Computed properties of Al3GaTeSe3 (Cm)

This crystal was built from In3GaTeSe3 (Cm; itself made from InSe by substitution) by replacing In by Al.

Method
PBE+D3(BJ): plane-wave DFT (our DFT code), gave the structure
HSEsol: hybrid DFT (VASP), at the PBE+D3(BJ) geometry
PET-OMAD-S+D3(BJ): machine-learned potential, relaxed for itself

Computing times, on virtual CPUs of a shared Intel Xeon (Granite Rapids) server
Method | k-points | One run
PBE+D3(BJ) (our DFT code) | 6×4×6 | 94 s on 1 CPU
r2SCAN+rVV10 (VASP) | 6×4×6 | not given
HSEsol (VASP) | 3×2×3 | not given
PET-OMAD-S+D3(BJ) | n/a | under 1 s on 1 CPU
One run is the wall time to compute the 8-atom cell from scratch, at fixed geometry with those k-points, plus any analysis of its bands, orbitals and charges, which differs between methods.

The HSEsol k-mesh misses a band edge, which was reached by a step of 0.38 eV along the PBE+D3(BJ) bands. Spin-orbit coupling is left out of the properties listed below, though the crystal holds Te.

Structure
The crystal is monoclinic, Cm (No. 8), with a = 16.534 Å, b = 3.830 Å, c = 6.612 Å, β = 97.1°. Its sites are Ga 2a (0.6543, 0, 0.558); Se 2a (0.9391, 0, 0.314), 2a (0.4345, 0, 0.818), 2a (0.7312, 0, 0.906); Al 2a (0.1629, 0, 0.042), 2a (0.0073, 0, 0.998), 2a (0.5030, 0, 0.508); Te 2a (0.2409, 0, 0.414).

Properties
Property | PBE+D3(BJ) | HSEsol | PET-OMAD-S+D3(BJ)
Band gap (eV) | 1.04 | 1.62 | n/a
Formation energy (eV/atom) | −0.547 | n/a | −0.489
Volume per atom (Å³) | 25.97 | n/a | 24.51
Bulk modulus (GPa) | 29 | n/a | 35
Harmonic-mean hole mass (m_e) | 0.36 | n/a | n/a
Shear modulus (GPa) | 17 | n/a | 20

In PBE+D3(BJ) the gap is indirect.

Stability
At 0 K, PBE+D3(BJ) finds no imaginary vibration at the zone centre.